Relaxed structures: Ca3Cu2Zn2P4

One point defect at a time was put into Ca3Cu2Zn2P4: Zn-on-P antisite (4-fold site); Ca-on-Zn antisite; H interstitial. The perfect cell has 44 atoms. Its lattice was held, and the atoms relaxed.

Ca3Cu2Zn2P4 (P-3m1), relaxed in r2SCAN:
{"group": "P-3m1", "cell": {"a": 4.014, "c": 14.674}, "sites": [["Ca", "1a", 0, 0, 0], ["Ca", "2c", 0, 0, 0.268], ["Cu", "2d", "1/3", "2/3", 0.8648], ["P", "2d", "1/3", "2/3", 0.1342], ["P", "2d", "1/3", "2/3", 0.6097], ["Zn", "2d", "1/3", "2/3", 0.438]]}

Ca3Cu2Zn2P4 (P-3m1), relaxed in PBEsol:
{"group": "P-3m1", "cell": {"a": 3.985, "c": 14.487}, "sites": [["Ca", "1a", 0, 0, 0], ["Ca", "2c", 0, 0, 0.2686], ["Cu", "2d", "1/3", "2/3", 0.8643], ["P", "2d", "1/3", "2/3", 0.1343], ["P", "2d", "1/3", "2/3", 0.6106], ["Zn", "2d", "1/3", "2/3", 0.438]]}

A neutral Zn-on-P antisite (4-fold site) in Ca3Cu2Zn2P4 (P-3m1), 44-atom cell, spin-polarized, relaxed in r2SCAN:
{"group": "P3m1", "cell": {"a": 8.028, "c": 14.674}, "sites": [["Ca", "1b", "1/3", "2/3", 0.2697], ["Ca", "1b", "1/3", "2/3", 0.7318], ["Ca", "1b", "1/3", "2/3", 0.9994], ["Ca", "3d", 0.3302, 0.1651, 0.0007], ["Ca", "3d", 0.334, 0.167, 0.7309], ["Ca", "3d", 0.3407, 0.1704, 0.2675], ["Cu", "1a", 0, 0, 0.1436], ["Cu", "1c", "2/3", "1/3", 0.8656], ["Cu", "3d", 0.0015, 0.5007, 0.1343], ["Cu", "3d", 0.1666, 0.3333, 0.8644], ["P", "1a", 0, 0, 0.8656], ["P", "1c", "2/3", "1/3", 0.1334], ["P", "1c", "2/3", "1/3", 0.6098], ["P", "3d", 0.0002, 0.5001, 0.3919], ["P", "3d", 0.1664, 0.3327, 0.6103], ["P", "3d", 0.1669, 0.3338, 0.133], ["P", "3d", 0.5003, 0.0005, 0.8661], ["Zn", "1a", 0, 0, 0.3864], ["Zn", "1a", 0, 0, 0.5601], ["Zn", "1c", "2/3", "1/3", 0.4389], ["Zn", "3d", 0.0014, 0.5007, 0.5619], ["Zn", "3d", 0.1668, 0.3337, 0.4376]]}

A neutral Zn-on-P antisite (4-fold site) in Ca3Cu2Zn2P4 (P-3m1), 44-atom cell, spin-polarized, relaxed in PBEsol:
{"group": "P3m1", "cell": {"a": 7.97, "c": 14.487}, "sites": [["Ca", "1b", "1/3", "2/3", 0.27], ["Ca", "1b", "1/3", "2/3", 0.7313], ["Ca", "1b", "1/3", "2/3", 0.9993], ["Ca", "3d", 0.3288, 0.1644, 0.0011], ["Ca", "3d", 0.334, 0.167, 0.7308], ["Ca", "3d", 0.3439, 0.1719, 0.2674], ["Cu", "1a", 0, 0, 0.148], ["Cu", "1c", "2/3", "1/3", 0.8657], ["Cu", "3d", 0.0018, 0.5009, 0.1345], ["Cu", "3d", 0.1667, 0.3335, 0.864], ["P", "1a", 0, 0, 0.8655], ["P", "1c", "2/3", "1/3", 0.1325], ["P", "1c", "2/3", "1/3", 0.6107], ["P", "3d", 0.0005, 0.5002, 0.3914], ["P", "3d", 0.1659, 0.3318, 0.6111], ["P", "3d", 0.1668, 0.3336, 0.1331], ["P", "3d", 0.5004, 0.0008, 0.8663], ["Zn", "1a", 0, 0, 0.3813], ["Zn", "1a", 0, 0, 0.5581], ["Zn", "1c", "2/3", "1/3", 0.439], ["Zn", "3d", 0.0017, 0.5009, 0.5623], ["Zn", "3d", 0.1663, 0.3326, 0.4376]]}

A neutral Ca-on-Zn antisite in Ca3Cu2Zn2P4 (P-3m1), 44-atom cell, relaxed in r2SCAN:
{"group": "P3m1", "cell": {"a": 8.028, "c": 14.674}, "sites": [["Ca", "1a", 0, 0, 0.5573], ["Ca", "1b", "1/3", "2/3", 0.0001], ["Ca", "1b", "1/3", "2/3", 0.2666], ["Ca", "1b", "1/3", "2/3", 0.7361], ["Ca", "3d", 0.3317, 0.1659, 0.0006], ["Ca", "3d", 0.3362, 0.1681, 0.2652], ["Ca", "3d", 0.3383, 0.1691, 0.7349], ["Cu", "1a", 0, 0, 0.1354], ["Cu", "1c", "2/3", "1/3", 0.8682], ["Cu", "3d", 0.0005, 0.5002, 0.134], ["Cu", "3d", 0.1664, 0.3328, 0.8663], ["P", "1a", 0, 0, 0.3784], ["P", "1a", 0, 0, 0.8657], ["P", "1c", "2/3", "1/3", 0.1333], ["P", "1c", "2/3", "1/3", 0.6091], ["P", "3d", 0.1669, 0.3338, 0.133], ["P", "3d", 0.1765, 0.3531, 0.6147], ["P", "3d", 0.5002, 0.0005, 0.8681], ["P", "3d", 0.5003, 0.0007, 0.3891], ["Zn", "1c", "2/3", "1/3", 0.4385], ["Zn", "3d", 0.0013, 0.5006, 0.5628], ["Zn", "3d", 0.1703, 0.3405, 0.4352]]}

A neutral Ca-on-Zn antisite in Ca3Cu2Zn2P4 (P-3m1), 44-atom cell, relaxed in PBEsol:
{"group": "P3m1", "cell": {"a": 7.97, "c": 14.487}, "sites": [["Ca", "1a", 0, 0, 0.5573], ["Ca", "1b", "1/3", "2/3", 0.0002], ["Ca", "1b", "1/3", "2/3", 0.2674], ["Ca", "1b", "1/3", "2/3", 0.7359], ["Ca", "3d", 0.3316, 0.1658, 0.0007], ["Ca", "3d", 0.3366, 0.1683, 0.2659], ["Ca", "3d", 0.3384, 0.1692, 0.7342], ["Cu", "1a", 0, 0, 0.1364], ["Cu", "1c", "2/3", "1/3", 0.8678], ["Cu", "3d", 0.0005, 0.5002, 0.1346], ["Cu", "3d", 0.1664, 0.3328, 0.8659], ["P", "1a", 0, 0, 0.3774], ["P", "1a", 0, 0, 0.866], ["P", "1c", "2/3", "1/3", 0.1332], ["P", "1c", "2/3", "1/3", 0.6097], ["P", "3d", 0.167, 0.334, 0.1331], ["P", "3d", 0.1765, 0.353, 0.6153], ["P", "3d", 0.5002, 0.0003, 0.868], ["P", "3d", 0.5003, 0.0006, 0.388], ["Zn", "1c", "2/3", "1/3", 0.4382], ["Zn", "3d", 0.0006, 0.5003, 0.5622], ["Zn", "3d", 0.1699, 0.3399, 0.4356]]}

A neutral H interstitial in Ca3Cu2Zn2P4 (P-3m1), 44-atom cell, relaxed in r2SCAN:
{"group": "P3m1", "cell": {"a": 8.028, "c": 14.674}, "sites": [["Ca", "1c", "2/3", "1/3", 0.0024], ["Ca", "1c", "2/3", "1/3", 0.2681], ["Ca", "1c", "2/3", "1/3", 0.7318], ["Ca", "3d", 0.1599, 0.3197, 0.7296], ["Ca", "3d", 0.1646, 0.3291, 0.9992], ["Ca", "3d", 0.1676, 0.3353, 0.2698], ["Cu", "1a", 0, 0, 0.8606], ["Cu", "1b", "1/3", "2/3", 0.1344], ["Cu", "3d", 0.0008, 0.5004, 0.8651], ["Cu", "3d", 0.3328, 0.1664, 0.1363], ["H", "1a", 0, 0, 0.7527], ["P", "1a", 0, 0, 0.1367], ["P", "1a", 0, 0, 0.5926], ["P", "1b", "1/3", "2/3", 0.3916], ["P", "1b", "1/3", "2/3", 0.864], ["P", "3d", 0.001, 0.5005, 0.1352], ["P", "3d", 0.3365, 0.1683, 0.3869], ["P", "3d", 0.3384, 0.1692, 0.8718], ["P", "3d", 0.5005, 0.001, 0.6096], ["Zn", "1a", 0, 0, 0.4303], ["Zn", "1b", "1/3", "2/3", 0.5641], ["Zn", "3d", 0.3363, 0.1681, 0.5594], ["Zn", "3d", 0.5003, 0.0006, 0.4379]]}

A neutral H interstitial in Ca3Cu2Zn2P4 (P-3m1), 44-atom cell, relaxed in PBEsol:
{"group": "P3m1", "cell": {"a": 7.97, "c": 14.487}, "sites": [["Ca", "1c", "2/3", "1/3", 0.0024], ["Ca", "1c", "2/3", "1/3", 0.2679], ["Ca", "1c", "2/3", "1/3", 0.7318], ["Ca", "3d", 0.1604, 0.3208, 0.7296], ["Ca", "3d", 0.1648, 0.3296, 0.9994], ["Ca", "3d", 0.1677, 0.3353, 0.2698], ["Cu", "1a", 0, 0, 0.861], ["Cu", "1b", "1/3", "2/3", 0.1348], ["Cu", "3d", 0.0007, 0.5004, 0.8644], ["Cu", "3d", 0.3328, 0.1664, 0.1366], ["H", "1a", 0, 0, 0.751], ["P", "1a", 0, 0, 0.1367], ["P", "1a", 0, 0, 0.5941], ["P", "1b", "1/3", "2/3", 0.3907], ["P", "1b", "1/3", "2/3", 0.8638], ["P", "3d", 0.001, 0.5005, 0.1352], ["P", "3d", 0.3364, 0.1682, 0.3861], ["P", "3d", 0.3376, 0.1688, 0.8717], ["P", "3d", 0.5005, 0.001, 0.6108], ["Zn", "1a", 0, 0, 0.4297], ["Zn", "1b", "1/3", "2/3", 0.564], ["Zn", "3d", 0.3367, 0.1683, 0.5598], ["Zn", "3d", 0.5003, 0.0005, 0.4379]]}
